Relaxed structures: HfTiN2

Films of HfTiN2 with (010) faces were cut to different thicknesses. Each has the bulk's composition, and bare surfaces. The in-plane lattice was held at the bulk's, and all atoms relaxed.

HfTiN2 (Pmmn), relaxed in PBE (VASP):
{"group": "Pmmn", "origin": 2, "cell": {"a": 3.125, "b": 4.414, "c": 6.227}, "sites": [["Hf", "2a", 0.25, 0.25, 0.8652], ["N", "2b", 0.25, 0.75, 0.3813], ["N", "2b", 0.25, 0.75, 0.8724], ["Ti", "2a", 0.25, 0.25, 0.3838]]}

The (010) surface of HfTiN2 (Pmmn), 4.4 Å film, relaxed in PBE (VASP):
8
Lattice="6.2272 0 0 0 3.125 0 0 0 15.2082" pbc="T T F"
N 2.361 0 6.395
Hf 0.819 1.563 6.519
N 5.423 0 6.565
Ti 3.823 1.563 6.662
Ti 2.405 0 8.546
N 0.804 1.563 8.643
Hf 5.408 0 8.69
N 3.866 1.563 8.814

The (010) surface of HfTiN2 (Pmmn), 6.6 Å film, relaxed in PBE (VASP):
12
Lattice="6.2272 0 0 0 3.125 0 0 0 17.4164" pbc="T T F"
N 2.363 0 6.446
N 5.438 0 6.433
Hf 0.804 1.563 6.591
Ti 3.87 1.563 6.696
Ti 2.401 0 8.708
Hf 5.387 0 8.708
N 0.81 1.563 8.708
N 3.845 1.563 8.708
Ti 3.87 1.563 10.72
Hf 0.804 1.563 10.825
N 2.363 0 10.97
N 5.438 0 10.983

The (010) surface of HfTiN2 (Pmmn), 8.8 Å film, relaxed in PBE (VASP):
16
Lattice="6.2272 0 0 0 3.125 0 0 0 19.6247" pbc="T T F"
N 2.371 0 6.487
N 5.431 0 6.458
Hf 0.799 1.563 6.57
Ti 3.89 1.563 6.692
Hf 5.392 0 8.734
N 0.808 1.563 8.655
N 3.844 1.563 8.728
Ti 2.397 0 8.757
N 2.383 0 10.897
Hf 0.835 1.563 10.891
Ti 3.831 1.563 10.868
N 5.42 0 10.97
Ti 2.337 0 12.932
Hf 5.428 0 13.054
N 3.856 1.563 13.138
N 0.796 1.563 13.166
